Relaxed structures: WMo3

A uniaxial stress strained WMo3 along [001]. Positive strain is tensile. Indices refer to the conventional cell of the ordered crystal (Pmma). On the cubic axes of the simpler crystal in which Mo and W aren't told apart, [001] is of the type <110>. The atoms and the rest of the lattice relaxed, so that the only stress is the imposed one.

WMo3 (Pmma), +1.2% uniaxial strain along [001], relaxed in PBEsol (GPAW):
{"group": "Pmma", "cell": {"a": 3.129, "b": 4.411, "c": 8.978}, "sites": [["Mo", "2e", 0.25, 0, 0.8751], ["Mo", "2f", 0.25, 0.5, 0.1245], ["Mo", "2f", 0.25, 0.5, 0.6254], ["W", "2e", 0.25, 0, 0.3747]]}

WMo3 (Pmma), +2.4% uniaxial strain along [001], relaxed in PBEsol (GPAW):
{"group": "Pmma", "cell": {"a": 3.124, "b": 4.39, "c": 9.084}, "sites": [["Mo", "2e", 0.25, 0, 0.875], ["Mo", "2f", 0.25, 0.5, 0.1245], ["Mo", "2f", 0.25, 0.5, 0.6254], ["W", "2e", 0.25, 0, 0.3748]]}

WMo3 (Pmma), +3.6% uniaxial strain along [001], relaxed in PBEsol (GPAW):
{"group": "Pmma", "cell": {"a": 3.119, "b": 4.37, "c": 9.191}, "sites": [["Mo", "2e", 0.25, 0, 0.875], ["Mo", "2f", 0.25, 0.5, 0.1245], ["Mo", "2f", 0.25, 0.5, 0.6254], ["W", "2e", 0.25, 0, 0.3748]]}

WMo3 (Pmma), +3.6% uniaxial strain along [001], other dimensions held, relaxed in PBEsol (GPAW):
{"group": "Pmma", "cell": {"a": 3.135, "b": 4.435, "c": 9.191}, "sites": [["Mo", "2e", 0.25, 0, 0.8748], ["Mo", "2f", 0.25, 0.5, 0.1245], ["Mo", "2f", 0.25, 0.5, 0.6254], ["W", "2e", 0.25, 0, 0.3749]]}
